Crystal record: ZrTi2VC4 (P2/m)

The starting structure is that of ZrTiC2 (R-3m), with 1/2 of the Zr replaced by V in one ordered arrangement.

The geometry is from r2SCAN (VASP, 520 eV cutoff) under symmetry constraints. Values from PBEsol (Quantum ESPRESSO) and the machine-learned potential PET-OMAD-S follow a separate relaxation.

Computing times, on virtual CPUs of a shared Intel Xeon server
Method | k-points | One run
r2SCAN (VASP) | 8×13×8 | not given
r2SCAN (GPAW) | 8×13×8 | 5.5 min on 8 CPUs
PBEsol (Quantum ESPRESSO) | 8×13×8 | not given
LAK (VASP) | 8×13×8 | not given
PET-OMAD-S | n/a | under 1 s on 1 CPU
One run is the wall time to compute the 8-atom cell from scratch, at fixed geometry with those k-points, plus any analysis of its bands, orbitals and charges, which differs between methods.

The formation energy's elemental references include diamond-cubic C. The density of states is a broadened average over interpolated bands, and can be 20% or more from the value at the Fermi level itself.

The crystal is monoclinic (P2/m). Its primitive cell in POSCAR format:
ZrTi2VC4
1.0
5.3699 0 0.0239
0 3.1123 0
-1.7932 0 5.0624
C Ti V Zr
4 2 1 1
Direct
0.2583 0 0.7651
0.7417 0 0.2349
0.2494 0.5 0.2377
0.7506 0.5 0.7623
0.5 0 0.5
0.5 0.5 0
0 0 0
0 0.5 0.5

At 0 K, PET-OMAD-S finds no imaginary vibration in a supercell of 64 atoms.

Property | r2SCAN | PBEsol | PET-OMAD-S
Formation energy (eV/atom) | −0.852 | −0.761 | −0.771
Volume per atom (Å³) | 10.59 | 10.32 | 10.29
Bulk modulus (GPa) | n/a | n/a | 241
Density of states at E_F (states/eV per atom) | 0.32 | 0.33 | n/a

It has no band gap in r2SCAN, and the states at the Fermi level are mainly V d and Ti d.